Triclinic Sb2TaVO8 from first principles

The starting structure is that of BiTaO4 (P-1), with the Ta on one of its sites replaced by V, and Bi replaced by Sb.

VASP relaxed the atoms and the lattice in PBE+U, with PBE PAW potentials (O, V_pv, Sb, Ta_pv), a 520 eV cutoff, Gaussian smearing of 0.05 eV, U = 3.25 eV on V d and 4×3×3 k-points along the computed cell's own vectors. r2SCAN was run once at that geometry, with no U, from the same starting spins. The spins are collinear and spin–orbit coupling is left out, so no moment has an orbital part. An atom's moment is the part within a sphere round it, so the atoms' moments needn't add up to the cell's.

Computing times, on virtual CPUs of a shared Intel Xeon server
Method | k-points | Work | Runs | Total CPU time
PBE+U (VASP) | 4×3×3 | 1 cell of 24 atoms, relaxed | 3 | 94 min
r2SCAN (VASP) | 4×3×3 | 1 cell of 24 atoms, fixed geometry | 1 | 79 min
A total includes any relaxation, mostly from another method's geometry, and further runs for band edges, spin states, other properties or references, whose cells and meshes can differ.

The atoms moved far, or the cell changed much in shape, as it relaxed. So its bonds may not be those of the starting structure. The PBE+U formation energy is against the pure elements, each relaxed by the same method but with no U on V. It includes the fitted corrections of Wang et al. (2021) that the Materials Project uses: −0.687 eV for each O and −1.700 eV for each V. In a test on known compounds, such values lay typically 0.05 eV per atom from measured enthalpies, and over 0.18 in one case of ten. It doesn't show whether the crystal is stable against other compounds.

Property | Method and value
Net spin moment of the 24-atom cell | PBE+U gives 0.00 μB, r2SCAN gives 0.01 μB
Formation energy | PBE+U gives −2.372 eV/atom
Volume | PBE+U gives 14.31 Å³ per atom

In PBE+U the state given has no atom with a moment of 0.1 μB or more, and a gap at the computed k-points. Its spins started with sizes of 3 μB on V. The crystal was first relaxed from a start with parallel spins, and one other pattern of signs was then tried at that geometry. That ended with much the same moments as the first. An order that wasn't tried may lie lower. The relaxation kept the symmetry of the atoms and their starting spins. Any distortions of under 0.02 Å were then averaged out.

The crystal is triclinic, P-1 (No. 2), with a = 5.327 Å, b = 7.474 Å, c = 8.973 Å, α = 74.5°, β = 88.6°, γ = 86.3°. These and the sites are of the conventional cell, and the computed one has 24 atoms.

Element | Site | Position | Spin moment in PBE+U (μB) | Spin moment in r2SCAN (μB)
O | 2i | 0.5773, 0.0485, 0.7864 | 0.00 | 0.00
O | 2i | 0.5626, 0.5737, 0.2987 | 0.00 | 0.00
O | 2i | 0.0479, 0.6511, 0.3294 | 0.00 | 0.00
O | 2i | 0.3301, 0.2032, 0.4891 | 0.00 | 0.00
O | 2i | 0.1769, 0.1827, 0.9626 | 0.00 | 0.00
O | 2i | 0.0048, 0.3781, 0.1772 | 0.00 | 0.00
O | 2i | 0.4649, 0.3145, 0.1722 | 0.00 | 0.00
O | 2i | 0.9259, 0.0379, 0.2526 | 0.00 | 0.00
V | 2i | 0.2095, 0.1506, 0.1542 | 0.00 | 0.00
Sb | 2i | 0.7136, 0.3002, 0.3467 | 0.00 | 0.00
Sb | 2i | 0.2436, 0.5969, 0.1493 | 0.00 | 0.00
Ta | 2i | 0.2595, 0.1938, 0.6895 | 0.00 | 0.00